Relaxed structures from a DFT study of As on Hf's site in HfO2 (P21/c)

They can include metastable forms and reference structures, such as a clean host or a free molecule. Learned potentials proposed many of the starting structures, and made any amorphous part.

A periodic cell (AsHf23O48, charge +1), relaxed in DD-RSH-CAM:
72
Lattice="5.9776 -5.1817 -5.2301 5.9776 5.1817 -5.2301 3.3847 0 10.4407" pbc="T T T"
O 8.545 0.905 -7.081
Hf 10.18 -0.289 -6.725
Hf 7.368 2.349 -6.358
O 8.961 -1.753 -5.932
O 10.856 1.266 -5.437
O 11.272 -1.298 -5.09
O 6.189 -1.174 -5.122
O 6.236 4.339 -4.845
O 8.071 1.696 -4.459
O 7.83 -3.707 -4.374
Hf 9.749 2.802 -4.159
Hf 9.724 -2.428 -4.106
Hf 6.873 0.228 -3.706
Hf 11.984 0.201 -3.735
O 8.537 -0.945 -3.388
O 5.513 -4.017 -2.952
O 10.404 1.311 -2.793
O 5.329 1.353 -2.727
O 5.753 -1.385 -2.507
O 10.882 -1.359 -2.513
O 5.882 3.899 -2.448
O 7.596 -4.384 -1.898
O 12.695 0.904 -1.889
O 2.521 0.901 -1.836
O 7.631 0.869 -1.831
Hf 4.209 -0.215 -1.536
Hf 9.342 -0.218 -1.543
Hf 14.438 -0.111 -1.535
Hf 6.454 -2.796 -1.12
Hf 6.471 2.358 -1.065
O 3.03 -1.686 -0.76
O 8.16 -1.737 -0.813
O 8.155 3.478 -0.76
O 4.87 1.244 -0.107
O 9.999 1.257 -0.143
O 5.359 -1.285 0.111
O 10.467 -1.26 0.102
O 7.213 -3.52 0.716
O 7.202 1.69 0.783
O 12.319 1.676 0.75
Hf 8.9 -2.381 1.065
Hf 8.894 2.814 1.116
Hf 6.007 0.21 1.51
Hf 11.129 0.2 1.494
As 1.009 0.145 1.737
O 7.695 -0.913 1.831
O 7.702 4.294 1.835
O 2.468 -0.873 1.858
O 12.808 -0.948 1.897
O 9.599 -3.869 2.396
O 4.428 1.299 2.488
O 9.601 1.311 2.467
O 4.832 -1.339 2.714
O 10.009 -1.339 2.718
O 10.007 3.85 2.806
O 6.777 0.931 3.356
Hf 3.394 -0.226 3.746
Hf 8.459 -0.192 3.689
Hf 5.567 -2.807 4.133
Hf 10.63 -2.838 4.087
Hf 5.63 2.4 4.141
O 7.192 -1.602 4.455
O 7.368 3.529 4.48
O 8.925 -3.651 4.813
O 4.063 1.267 5.065
O 9.159 1.379 5.078
O 4.47 -1.26 5.374
O 6.382 1.721 5.994
Hf 8.061 -2.397 6.232
Hf 8.079 2.864 6.326
Hf 5.2 0.225 6.729
O 6.851 -0.911 7.063

A periodic cell (AsHf23O48, charge -1), relaxed in DD-RSH-CAM:
72
Lattice="5.9776 -5.1817 -5.2301 5.9776 5.1817 -5.2301 3.3847 0 10.4407" pbc="T T T"
O 8.418 0.828 -7.031
Hf 10.181 -0.218 -6.783
Hf 7.263 -2.822 -6.331
Hf 7.265 2.39 -6.324
O 8.981 -1.723 -5.982
O 10.828 1.248 -5.283
O 6.116 3.787 -5.281
O 6.212 -1.282 -5.103
O 11.324 -1.26 -5.089
O 8.069 -3.515 -4.42
O 8.019 1.751 -4.409
Hf 9.754 2.768 -4.165
Hf 9.781 -2.348 -4.146
Hf 6.85 0.201 -3.718
Hf 11.981 0.206 -3.692
O 8.578 -0.884 -3.408
O 5.302 1.282 -2.755
O 10.407 1.331 -2.726
O 5.15 -3.739 -2.572
O 5.814 -1.31 -2.502
O 10.871 -1.326 -2.494
O 5.637 3.726 -2.425
O 7.669 -4.256 -1.923
O 12.733 0.902 -1.864
O 2.504 0.87 -1.824
O 7.616 0.887 -1.834
Hf 4.21 -0.228 -1.55
Hf 9.3 -0.219 -1.529
Hf 14.464 -0.218 -1.529
Hf 6.373 -2.799 -1.097
Hf 6.414 2.362 -1.109
O 3.034 -1.732 -0.793
O 8.121 -1.718 -0.808
O 8.137 3.5 -0.827
O 4.875 1.245 -0.127
O 9.976 1.258 -0.131
O 5.342 -1.277 0.105
O 10.416 -1.265 0.118
O 7.201 -3.532 0.721
O 7.185 1.702 0.779
O 12.283 1.69 0.775
Hf 8.874 -2.391 1.063
Hf 8.886 2.807 1.067
Hf 6.008 0.218 1.514
Hf 11.099 0.209 1.529
As 1.266 0.304 1.642
O 7.684 -0.915 1.814
O 12.783 -0.888 1.812
O 2.706 -0.761 1.794
O 7.701 4.273 1.826
O 9.585 -3.867 2.424
O 4.458 1.339 2.483
O 9.519 1.336 2.473
O 9.986 -1.353 2.723
O 4.911 -1.342 2.728
O 10.044 3.847 2.66
O 6.755 0.894 3.379
Hf 3.422 -0.223 3.732
Hf 8.444 -0.235 3.706
Hf 5.585 -2.824 4.139
Hf 5.586 2.39 4.14
O 7.232 -1.67 4.449
O 7.182 3.555 4.45
O 9.018 -3.805 4.94
O 9.12 1.203 5.093
O 4.02 1.254 5.084
O 4.477 -1.259 5.321
O 6.34 1.701 5.991
Hf 8.059 -2.448 6.309
Hf 8.054 2.846 6.298
Hf 5.176 0.204 6.734
O 6.861 -0.913 7.044

A periodic cell (AsHf23O48, net moment 1 μB), relaxed in DD-RSH-CAM:
72
Lattice="5.9776 -5.1817 -5.2301 5.9776 5.1817 -5.2301 3.3847 0 10.4407" pbc="T T T"
O 8.457 0.872 -7.042
Hf 10.179 -0.235 -6.772
Hf 7.282 2.401 -6.315
O 8.973 -1.742 -5.965
O 10.824 1.264 -5.333
O 6.2 -1.25 -5.113
O 11.299 -1.268 -5.088
O 6.199 3.936 -5.149
O 7.976 -3.579 -4.398
O 8.03 1.732 -4.417
Hf 9.753 2.757 -4.175
Hf 9.772 -2.368 -4.133
Hf 6.852 0.207 -3.712
Hf 11.989 0.201 -3.708
O 8.561 -0.91 -3.405
O 5.295 -3.835 -2.689
O 5.305 1.302 -2.745
O 10.411 1.317 -2.748
O 5.784 -1.325 -2.504
O 10.877 -1.34 -2.502
O 5.709 3.778 -2.436
O 7.633 -4.313 -1.925
O 12.729 0.898 -1.869
O 2.496 0.881 -1.823
O 7.615 0.877 -1.83
Hf 4.198 -0.215 -1.548
Hf 9.31 -0.222 -1.536
Hf 14.464 -0.193 -1.523
Hf 6.38 -2.786 -1.105
Hf 6.428 2.364 -1.101
O 3.037 -1.719 -0.785
O 8.13 -1.736 -0.821
O 8.142 3.494 -0.81
O 4.866 1.249 -0.122
O 9.98 1.256 -0.134
O 5.346 -1.279 0.103
O 10.428 -1.262 0.111
O 7.199 -3.53 0.709
O 7.181 1.703 0.782
O 12.293 1.685 0.765
Hf 8.874 -2.386 1.057
Hf 8.885 2.807 1.081
Hf 6.001 0.22 1.509
Hf 11.103 0.215 1.525
As 1.221 0.278 1.687
O 7.68 -0.913 1.814
O 12.784 -0.903 1.837
O 2.595 -0.803 1.805
O 7.703 4.282 1.827
O 9.578 -3.858 2.422
O 4.432 1.32 2.484
O 9.536 1.333 2.477
O 4.861 -1.348 2.713
O 9.987 -1.342 2.719
O 10.028 3.849 2.701
O 6.745 0.893 3.375
Hf 3.424 -0.232 3.748
Hf 8.443 -0.215 3.7
Hf 5.58 -2.827 4.137
Hf 10.629 -2.816 4.091
Hf 5.599 2.392 4.144
O 7.226 -1.662 4.441
O 7.261 3.52 4.451
O 9.012 -3.785 4.934
O 4.027 1.252 5.081
O 9.123 1.263 5.09
O 4.478 -1.26 5.333
O 6.345 1.712 5.998
Hf 8.054 -2.431 6.286
Hf 8.069 2.857 6.315
Hf 5.179 0.213 6.737
O 6.853 -0.909 7.046
